Relaxed structures: Fe3O4

In Fe3O4, one Fe atom in 12 (4-fold site) was replaced by Co or Ni. All runs used one cell of 28 atoms, in which the atoms and the lattice relaxed.

Fe3O4 (I41/amd), spin-polarized, not the ground state, relaxed in PBEsol (VASP):
{"group": "I4_1/amd", "origin": 2, "cell": {"a": 5.704, "c": 8.063}, "sites": [["Fe", "4b", 0, 0.25, 0.375], ["Fe", "8c", 0, 0, 0], ["O", "16h", 0, 0.023, 0.7616]]}

Ni substituting for Fe (4-fold site) in Fe3O4 (I41/amd), 1 in 12, spin-polarized, not the ground state, relaxed in PBEsol (VASP):
{"group": "P-4m2", "cell": {"a": 5.697, "c": 8.036}, "sites": [["Fe", "1b", 0.5, 0.5, 0], ["Fe", "2g", 0, 0.5, 0.2523], ["Fe", "4j", 0, 0.2491, 0.8745], ["Fe", "4k", 0.2478, 0.5, 0.6248], ["Ni", "1d", 0, 0, 0.5], ["O", "4j", 0, 0.2273, 0.1149], ["O", "4j", 0, 0.274, 0.6372], ["O", "4k", 0.2263, 0.5, 0.8644], ["O", "4k", 0.2731, 0.5, 0.3863]]}
